Relaxed structures: Sc4PdNi3

Biaxial strain was applied to Sc4PdNi3 in the (0001) plane. Positive strain is tensile. Indices refer to the conventional cell of the ordered crystal (R-3m). On the cubic axes of the simpler crystal in which Ni and Pd aren't told apart, (0001) is of the type {111}. The atoms and the rest of the lattice relaxed, so that the only stress is the imposed one.

Sc4PdNi3 (R-3m), relaxed in PBEsol (VASP):
{"group": "R-3m", "cell": {"a": 4.474, "c": 21.918}, "sites": [["Ni", "3a", 0, 0, 0], ["Ni", "6c", 0, 0, 0.2496], ["Pd", "3b", 0, 0, 0.5], ["Sc", "6c", 0, 0, 0.122], ["Sc", "6c", 0, 0, 0.3722]]}

Sc4PdNi3 (R-3m), relaxed in SOGGA (VASP):
{"group": "R-3m", "cell": {"a": 4.467, "c": 21.879}, "sites": [["Ni", "3a", 0, 0, 0], ["Ni", "6c", 0, 0, 0.2494], ["Pd", "3b", 0, 0, 0.5], ["Sc", "6c", 0, 0, 0.122], ["Sc", "6c", 0, 0, 0.3723]]}

Sc4PdNi3 (R-3m), -1% biaxial strain in the (0001) plane, relaxed in r2SCAN (VASP):
{"group": "R-3m", "cell": {"a": 4.468, "c": 22.327}, "sites": [["Ni", "3a", 0, 0, 0], ["Ni", "6c", 0, 0, 0.2504], ["Pd", "3b", 0, 0, 0.5], ["Sc", "6c", 0, 0, 0.1218], ["Sc", "6c", 0, 0, 0.3723]]}

Sc4PdNi3 (R-3m), -1% biaxial strain in the (0001) plane, relaxed in PBEsol (VASP):
{"group": "R-3m", "cell": {"a": 4.429, "c": 22.126}, "sites": [["Ni", "3a", 0, 0, 0], ["Ni", "6c", 0, 0, 0.2498], ["Pd", "3b", 0, 0, 0.5], ["Sc", "6c", 0, 0, 0.1218], ["Sc", "6c", 0, 0, 0.3723]]}

Sc4PdNi3 (R-3m), -1% biaxial strain in the (0001) plane, relaxed in SOGGA (VASP):
{"group": "R-3m", "cell": {"a": 4.422, "c": 22.08}, "sites": [["Ni", "3a", 0, 0, 0], ["Ni", "6c", 0, 0, 0.2496], ["Pd", "3b", 0, 0, 0.5], ["Sc", "6c", 0, 0, 0.1219], ["Sc", "6c", 0, 0, 0.3723]]}

Sc4PdNi3 (R-3m), -2% biaxial strain in the (0001) plane, relaxed in r2SCAN (VASP):
{"group": "R-3m", "cell": {"a": 4.422, "c": 22.56}, "sites": [["Ni", "3a", 0, 0, 0], ["Ni", "6c", 0, 0, 0.2507], ["Pd", "3b", 0, 0, 0.5], ["Sc", "6c", 0, 0, 0.1216], ["Sc", "6c", 0, 0, 0.3723]]}

Sc4PdNi3 (R-3m), -2% biaxial strain in the (0001) plane, relaxed in PBEsol (VASP):
{"group": "R-3m", "cell": {"a": 4.384, "c": 22.348}, "sites": [["Ni", "3a", 0, 0, 0], ["Ni", "6c", 0, 0, 0.2501], ["Pd", "3b", 0, 0, 0.5], ["Sc", "6c", 0, 0, 0.1216], ["Sc", "6c", 0, 0, 0.3723]]}

Sc4PdNi3 (R-3m), -2% biaxial strain in the (0001) plane, relaxed in SOGGA (VASP):
{"group": "R-3m", "cell": {"a": 4.377, "c": 22.297}, "sites": [["Ni", "3a", 0, 0, 0], ["Ni", "6c", 0, 0, 0.2498], ["Pd", "3b", 0, 0, 0.5], ["Sc", "6c", 0, 0, 0.1217], ["Sc", "6c", 0, 0, 0.3723]]}

Sc4PdNi3 (R-3m), -3% biaxial strain in the (0001) plane, relaxed in r2SCAN (VASP):
{"group": "R-3m", "cell": {"a": 4.377, "c": 22.816}, "sites": [["Ni", "3a", 0, 0, 0], ["Ni", "6c", 0, 0, 0.251], ["Pd", "3b", 0, 0, 0.5], ["Sc", "6c", 0, 0, 0.1214], ["Sc", "6c", 0, 0, 0.3724]]}

Sc4PdNi3 (R-3m), -3% biaxial strain in the (0001) plane, relaxed in PBEsol (VASP):
{"group": "R-3m", "cell": {"a": 4.339, "c": 22.596}, "sites": [["Ni", "3a", 0, 0, 0], ["Ni", "6c", 0, 0, 0.2504], ["Pd", "3b", 0, 0, 0.5], ["Sc", "6c", 0, 0, 0.1214], ["Sc", "6c", 0, 0, 0.3724]]}

Sc4PdNi3 (R-3m), -3% biaxial strain in the (0001) plane, relaxed in SOGGA (VASP):
{"group": "R-3m", "cell": {"a": 4.333, "c": 22.536}, "sites": [["Ni", "3a", 0, 0, 0], ["Ni", "6c", 0, 0, 0.25], ["Pd", "3b", 0, 0, 0.5], ["Sc", "6c", 0, 0, 0.1215], ["Sc", "6c", 0, 0, 0.3724]]}

Sc4PdNi3 (R-3m), -3% biaxial strain in the (0001) plane, other dimensions held, relaxed in r2SCAN (VASP):
{"group": "R-3m", "cell": {"a": 4.377, "c": 22.114}, "sites": [["Ni", "3a", 0, 0, 0], ["Ni", "6c", 0, 0, 0.25], ["Pd", "3b", 0, 0, 0.5], ["Sc", "6c", 0, 0, 0.1215], ["Sc", "6c", 0, 0, 0.3721]]}

Sc4PdNi3 (R-3m), -3% biaxial strain in the (0001) plane, other dimensions held, relaxed in PBEsol (VASP):
{"group": "R-3m", "cell": {"a": 4.339, "c": 21.919}, "sites": [["Ni", "3a", 0, 0, 0], ["Ni", "6c", 0, 0, 0.2495], ["Pd", "3b", 0, 0, 0.5], ["Sc", "6c", 0, 0, 0.1216], ["Sc", "6c", 0, 0, 0.3721]]}

Sc4PdNi3 (R-3m), -3% biaxial strain in the (0001) plane, other dimensions held, relaxed in SOGGA (VASP):
{"group": "R-3m", "cell": {"a": 4.333, "c": 21.881}, "sites": [["Ni", "3a", 0, 0, 0], ["Ni", "6c", 0, 0, 0.2493], ["Pd", "3b", 0, 0, 0.5], ["Sc", "6c", 0, 0, 0.1216], ["Sc", "6c", 0, 0, 0.3722]]}
